Relaxed structures: CaZn2P2

Films of CaZn2P2 with (10-11) faces were cut to different thicknesses. Each has the bulk's composition, and bare surfaces. The in-plane lattice was held at the bulk's, and all atoms relaxed.

CaZn2P2 (P-3m1), relaxed in vdW-DF2 (SIESTA):
{"group": "P-3m1", "cell": {"a": 4.154, "c": 6.98}, "sites": [["Ca", "1a", 0, 0, 0], ["P", "2d", "1/3", "2/3", 0.2574], ["Zn", "2d", "1/3", "2/3", 0.6329]]}

The (10-11) surface of CaZn2P2 (P-3m1), 6.1 Å film, relaxed in r2SCAN (VASP):
10
Lattice="4.0126 0 0 -2.0063 7.6533 0 0 0 18.5621" pbc="T T F"
P 0 6.735 6.391
Zn 2.006 6.812 7.592
Ca 2.006 1.479 7.91
Zn 0 4.98 7.863
P 2.006 4.179 8.863
P 0 0.602 9.699
Ca 0 3.302 10.652
Zn 0 7.454 10.699
Zn 2.006 5.623 10.97
P 0 5.699 12.171

The (10-11) surface of CaZn2P2 (P-3m1), 6.1 Å film, relaxed in PBEsol (VASP):
10
Lattice="3.9866 0 0 -1.9933 7.566 0 0 0 18.5621" pbc="T T F"
P 0 6.651 6.376
Zn 1.993 6.729 7.596
Ca 1.993 1.458 7.914
Zn 0 4.927 7.883
P 1.993 4.132 8.888
P 0 0.595 9.674
Ca 0 3.269 10.648
Zn 0 7.366 10.679
Zn 1.993 5.564 10.966
P 0 5.642 12.186

The (10-11) surface of CaZn2P2 (P-3m1), 6.1 Å film, relaxed in vdW-DF2 (SIESTA):
10
Lattice="4.1547 0 0 -2.0773 7.8535 0 0 0 18.5621" pbc="T T F"
P 0 6.991 6.205
Zn 2.077 7.094 7.41
Zn 0 5.151 7.726
Ca 2.077 1.481 7.981
P 2.077 4.249 8.791
P 0 0.657 9.771
Ca 0 3.426 10.581
Zn 0 7.609 10.836
Zn 2.077 5.666 11.152
P 0 5.769 12.357

The (10-11) surface of CaZn2P2 (P-3m1), 9.2 Å film, relaxed in r2SCAN (VASP):
15
Lattice="4.0126 0 0 -2.0063 7.6533 0 0 0 21.6344" pbc="T T F"
P 0 6.724 6.366
Zn 2.006 6.797 7.531
Ca 2.006 1.461 7.908
Zn 0 4.965 7.854
P 2.006 4.15 8.862
P 0 0.521 9.665
Zn 2.006 5.88 10.568
Ca 0 3.188 10.817
Zn 2.006 0.495 11.066
P 0 5.854 11.969
P 2.006 2.225 12.772
Ca 2.006 4.914 13.727
Zn 0 1.411 13.78
Zn 0 7.231 14.103
P 2.006 7.304 15.268

The (10-11) surface of CaZn2P2 (P-3m1), 9.2 Å film, relaxed in PBEsol (VASP):
15
Lattice="3.9866 0 0 -1.9933 7.566 0 0 0 21.6344" pbc="T T F"
P 0 6.63 6.381
Zn 1.993 6.687 7.579
Ca 1.993 1.427 7.921
Zn 0 4.885 7.881
P 1.993 4.078 8.891
P 0 0.514 9.665
Zn 1.993 5.805 10.579
Ca 0 3.151 10.817
Zn 1.993 0.497 11.056
P 0 5.788 11.969
P 1.993 2.225 12.744
Ca 1.993 4.876 13.713
Zn 0 1.418 13.753
Zn 0 7.182 14.056
P 1.993 7.239 15.253

The (10-11) surface of CaZn2P2 (P-3m1), 9.2 Å film, relaxed in vdW-DF2 (SIESTA):
15
Lattice="4.1547 0 0 -2.0773 7.8535 0 0 0 21.6344" pbc="T T F"
P 0 6.91 6.118
Zn 2.077 7.048 7.259
Zn 0 5.066 7.682
Ca 2.077 1.455 7.892
P 2.077 4.189 8.778
P 0 0.555 9.627
Zn 2.077 6.031 10.496
Ca 0 3.271 10.817
Zn 2.077 0.511 11.139
P 0 5.987 12.007
P 2.077 2.353 12.856
Ca 2.077 5.087 13.742
Zn 0 1.476 13.952
Zn 0 7.347 14.375
P 2.077 7.485 15.516

The (10-11) surface of CaZn2P2 (P-3m1), 12.3 Å film, relaxed in r2SCAN (VASP):
20
Lattice="4.0126 0 0 -2.0063 7.6533 0 0 0 24.7067" pbc="T T F"
P 0 6.702 6.348
Zn 2.006 6.796 7.51
Ca 2.006 1.473 7.863
Zn 0 4.97 7.87
P 2.006 4.159 8.886
P 0 0.524 9.61
Zn 2.006 5.89 10.613
Ca 0 3.177 10.81
Zn 2.006 0.454 10.968
P 0 5.835 11.99
P 2.006 2.134 12.716
Zn 0 7.515 13.738
Ca 2.006 4.792 13.897
Zn 0 2.08 14.094
P 2.006 7.445 15.097
P 0 3.811 15.82
Zn 2.006 3 16.837
Ca 0 6.496 16.844
Zn 0 1.173 17.197
P 2.006 1.267 18.358

The (10-11) surface of CaZn2P2 (P-3m1), 12.3 Å film, relaxed in PBEsol (VASP):
20
Lattice="3.9866 0 0 -1.9933 7.566 0 0 0 24.7067" pbc="T T F"
P 0 6.598 6.376
Zn 1.993 6.679 7.566
Ca 1.993 1.43 7.891
Zn 0 4.884 7.915
P 1.993 4.078 8.928
P 0 0.511 9.623
Zn 1.993 5.809 10.631
Ca 0 3.133 10.822
Zn 1.993 0.443 10.976
P 0 5.755 12.001
P 1.993 2.123 12.706
Zn 0 7.435 13.731
Ca 1.993 4.745 13.885
Zn 0 2.069 14.076
P 1.993 7.367 15.084
P 0 3.8 15.779
Zn 1.993 2.994 16.791
Ca 0 6.448 16.816
Zn 0 1.199 17.141
P 1.993 1.28 18.331

The (10-11) surface of CaZn2P2 (P-3m1), 12.3 Å film, relaxed in vdW-DF2 (SIESTA):
20
Lattice="4.1547 0 0 -2.0773 7.8535 0 0 0 24.7067" pbc="T T F"
P 0 6.877 6.049
Zn 2.077 7.045 7.183
Zn 0 5.074 7.666
Ca 2.077 1.464 7.793
P 2.077 4.19 8.759
P 0 0.53 9.516
Zn 2.077 5.997 10.547
Ca 0 3.239 10.74
Zn 2.077 0.425 10.953
P 0 5.93 12.003
P 2.077 2.247 12.704
Zn 0 7.753 13.754
Ca 2.077 4.939 13.966
Zn 0 2.181 14.16
P 2.077 7.648 15.19
P 0 3.987 15.948
Ca 0 6.714 16.914
Zn 2.077 3.103 17.041
Zn 0 1.132 17.524
P 2.077 1.3 18.658
